Crystal record: YScC (P2/m)

This crystal was derived from Y2C (R-3m) by replacing 50% of the Y by Sc in an ordered pattern.

How was it computed?
Structure relaxed by r2SCAN in our DFT code. Relaxed separately: the hybrid HSE06 (our DFT code), PBEsol (our DFT code) and the hybrid HISS+SOC (our DFT code).

Computing times, on virtual CPUs of a shared AMD EPYC server
Method | k-points | One run
r2SCAN (our DFT code) | 6×10×6 | 71 s on 1 CPU
r2SCAN (VASP) | 6×10×6 | not given
PBEsol (our DFT code) | 6×10×6 | 36 s on 1 CPU
MVS (VASP) | 6×10×6 | not given
SCAN (VASP) | 6×10×6 | not given
HSE06 (our DFT code) | 5×8×5 | 64 s on 2 CPUs
HISS+SOC (our DFT code) | 5×8×5 | 3.4 min on 12 CPUs
One run is the wall time to compute the 6-atom cell from scratch, at fixed geometry with those k-points, plus any analysis of its bands, orbitals and charges, which differs between methods.

The formation energy's elemental references include diamond-cubic C. HSE06 tends to make a metal's bands too wide and its moments too large, so a GGA is often nearer to measurement. HISS+SOC tends to make a metal's bands too wide and its moments too large, so a GGA is often nearer to measurement. HISS is a doubly range-separated hybrid on PBE, with exact exchange only at middle range. The density of states is a broadened average over interpolated bands, and can be 20% or more from the value at the Fermi level itself. The k-mesh alone can make changes of about 3% in the density of states, so its trend here is hardly resolved.

Where are the atoms?
{"space_group": "P2/m (No. 10)", "abc_angstrom": [5.987, 3.492, 6.105], "angles": [90, 105.86, 90], "sites": [["C", "1a", 0, 0, 0], ["C", "1e", 0.5, 0.5, 0], ["Y", "2m", 0.7303, 0, 0.244], ["Sc", "2n", 0.2238, 0.5, 0.1939]]}

What does the calculation predict?
Property | r2SCAN | HSE06 | PBEsol | HISS+SOC
Formation energy (eV/atom) | −0.534 | −0.501 | −0.400 | n/a
Volume per atom (Å³) | 20.46 | 20.32 | 19.80 | 20.29
Bulk modulus (GPa) | n/a | 77 | 70 | n/a
Density of states at E_F (states/eV per atom) | 0.76 | 0.45 | 0.91 | 0.31
Shear modulus (GPa) | n/a | 41 | 33 | n/a
Debye temperature from elasticity (K) | n/a | 392 | 349 | n/a
Highest phonon at Γ (cm⁻¹) | 544 | 553 | 536 | 572

It has no band gap in r2SCAN, and the states at the Fermi level are mainly Y d and Sc d. It has none in HSE06 or HISS+SOC either.

What is known of its stability?
At 0 K, r2SCAN finds no imaginary vibration at the zone centre.